Crystal record: NaH4WNS4 (I-4)

NaH4WNS4 was modelled from AgH4WNS4 (I-4) by replacing Ag by Li, then replacing Li by Na.

HSE06+D3: hybrid DFT (VASP), gave the structure
G0W0@r2SCAN: many-body GW (VASP), at the HSE06+D3 geometry
r2SCAN+D3(BJ): meta-GGA DFT (our DFT code), relaxed for itself

Computing times, on virtual CPUs of a shared AMD EPYC server
Method | k-points | One run
HSE06+D3 (VASP) | 3×3×3 | not given
r2SCAN+D3(BJ) (our DFT code) | 5×5×5 | 36 s on 1 CPU
r2SCAN+rVV10 (VASP) | 5×5×5 | not given
G0W0@r2SCAN (VASP) | 4×4×4 | not given
evGW0@r2SCAN (VASP) | 2×2×2 | not given
One run is the wall time to compute the 11-atom cell from scratch, at fixed geometry with those k-points, plus any analysis of its bands, orbitals and charges, which differs between methods. Semilocal runs correct the energies, forces and stresses of HSE06+D3 (VASP) for a coarse k-mesh, and a single run's time leaves them out.

A machine-learned potential finds that this structure, once disturbed, distorts and gains at least 12 meV per atom. The G0W0@r2SCAN gap is rough, as its basis and k-mesh aren't fully converged. Spin-orbit coupling is left out of the properties listed below, though the crystal holds W. The formation energy's elemental references include the S8 molecule. HSE06+D3 (VASP): In tests on layered crystals, this functional mostly had a layer's own lattice within 1%, but put the layers 2 to 3% too far apart. The HSE06+D3 k-mesh is coarse, which can put its gap about 0.05 eV off.

The crystal is tetragonal (I-4). Its primitive cell in extended XYZ format, in Å:
11
Lattice="-3.9014 3.9014 3.3988 3.9014 -3.9014 3.3988 3.9014 3.9014 -3.3988" pbc="T T T"
H -0.796 4.21 1.127
H -0.309 3.105 2.272
H 0.796 3.593 1.127
H 0.309 4.698 2.272
N 0 3.901 1.699
S 2.406 4.904 -1.242
S 2.899 2.406 1.242
S 1.495 -1.003 2.156
S 1.003 1.495 4.641
Na 0 0 0
W 0 0 3.399

At 0 K, HSE06+D3 finds it unstable, with imaginary vibration at the zone centre (down to 80i cm⁻¹).

Property | HSE06+D3 | G0W0@r2SCAN | r2SCAN+D3(BJ)
Band gap (eV) | 2.74 | 3.69 | 2.07
Formation energy (eV/atom) | n/a | n/a | −0.648
Volume per atom (Å³) | 18.81 | n/a | 18.33
Harmonic-mean electron mass (m_e) | n/a | n/a | 0.863

In HSE06+D3 the gap is direct. The self-consistent evGW0@r2SCAN in the program VASP gives a band gap of 4.00 eV.